Relaxed structures: SiSe2

Films of SiSe2 with (110) faces were cut to different thicknesses. Each has the bulk's composition, and bare surfaces. The in-plane lattice was held at the bulk's, and all atoms relaxed.

The (110) surface of SiSe2 (I-42d), 6.0 Å film, relaxed in PBE (VASP):
9
Lattice="6.2494 0.1777 0 -0.7101 6.2115 0 0 0 17.0681" pbc="T T F"
Se 1.389 2.333 5.249
Se 3.116 5.532 6.555
Si 2.485 3.328 6.732
Se 0.103 5.657 8.448
Si 3.006 0.192 8.534
Se 3.433 2.468 8.62
Si 6.077 0.441 10.336
Se 3.275 5.715 10.514
Se 0.657 1.488 11.819

The (110) surface of SiSe2 (I-42d), 8.0 Å film, relaxed in PBE (VASP):
12
Lattice="6.2494 0.1777 0 -0.7101 6.2115 0 0 0 19.0774" pbc="T T F"
Se 1.077 2.322 5.359
Se 3.14 5.425 6.519
Si 2.39 3.253 6.698
Se 3.601 2.375 8.413
Si 3.092 0.113 8.502
Se 0.193 5.592 8.553
Se 3.318 5.68 10.525
Si 6.217 0.202 10.575
Se 0.476 2.287 10.664
Si 5.515 3.342 12.379
Se 0.016 5.336 12.559
Se 4.202 2.411 13.718

The (110) surface of SiSe2 (I-42d), 10.0 Å film, relaxed in PBE (VASP):
15
Lattice="6.2494 0.1777 0 -0.7101 6.2115 0 0 0 21.0866" pbc="T T F"
Se 1.083 2.323 5.321
Se 3.138 5.44 6.446
Si 2.402 3.265 6.647
Si 3.118 0.135 8.438
Se 3.625 2.396 8.359
Se 0.22 5.608 8.517
Se 3.352 5.635 10.428
Si 6.241 0.185 10.543
Se 0.437 2.272 10.658
Si 5.848 3.283 12.649
Se 0.019 5.377 12.57
Se 3.681 2.461 12.728
Si 2.648 3.548 14.44
Se 0.599 2.511 14.641
Se 3.393 4.988 15.766

The (110) surface of SiSe2 (I-42d), 12.1 Å film, relaxed in PBE (VASP):
18
Lattice="6.2494 0.1777 0 -0.7101 6.2115 0 0 0 23.0958" pbc="T T F"
Se 1.097 2.311 5.252
Se 3.133 5.433 6.394
Si 2.403 3.255 6.589
Se 3.615 2.386 8.309
Si 3.106 0.125 8.385
Se 0.203 5.608 8.448
Se 3.334 5.621 10.378
Si 5.513 6.375 10.481
Se 0.428 2.251 10.621
Se 0.073 5.356 12.475
Si 5.868 3.27 12.615
Se 3.689 2.515 12.718
Se 0.558 2.502 14.648
Si 2.751 3.231 14.711
Se 3.26 5.492 14.787
Si 2.758 0.15 16.507
Se 3.488 2.327 16.702
Se 0.742 5.417 17.844
